CsAuCuBr3 (Ama2)

CsAuCuBr3 was modelled from CsAuCuI3 (Ama2; itself made from CsCu2I3 by substitution) by replacing I by Br.

We optimised the atoms and lattice with plane-wave PBE in our DFT code, keeping the symmetry. We then ran the hybrid HSE06+D3(BJ) (our DFT code) and SCAN (VASP) on the result.

Computing times, on virtual CPUs of a shared Intel Xeon (Granite Rapids) server
Method | k-points | One run
PBE (our DFT code) | 4×3×3 | 2.1 min on 1 CPU
SCAN (VASP) | 4×3×3 | not given
HSE06+D3(BJ) (our DFT code) | 3×2×2 | 4.6 min on 2 CPUs
One run is the wall time to compute the 12-atom cell from scratch, at fixed geometry with those k-points, plus any analysis of its bands, orbitals and charges, which differs between methods.

The formation energy's elemental references include the Br2 molecule.

The crystal is orthorhombic, Ama2 (No. 40), with a = 6.196 Å, b = 14.291 Å, c = 9.414 Å. Its sites are Cu 4a (0, 0, 0.886); Br 4b (1/4, 0.1233, 0.948), 4b (1/4, 0.4085, 0.203), 4b (3/4, 0.1340, 0.247); Cs 4b (1/4, 0.1487, 0.530); Au 4a (0, 0, 0.186).

Property | Method and value
Band gap (eV) | PBE gives 1.05, HSE06+D3(BJ) gives 2.27, SCAN gives 1.19
Formation energy (eV/atom) | PBE gives −0.768
Volume per atom (Å³) | PBE gives 34.73
Harmonic-mean electron mass (m_e) | PBE gives 0.685
Highest TO phonon at Γ (cm⁻¹) | PBE gives 209

In PBE the gap is nearly direct; the valence edge is mainly Cu d and Br p. Local-orbital WC in the program SIESTA disagrees on the volume per atom, giving 28.64 Å³. The machine-learned potential SevenNet-0 has no result, as it relaxes the parent to another structure.

At 0 K, PBE finds a vibration that is very soft or unstable.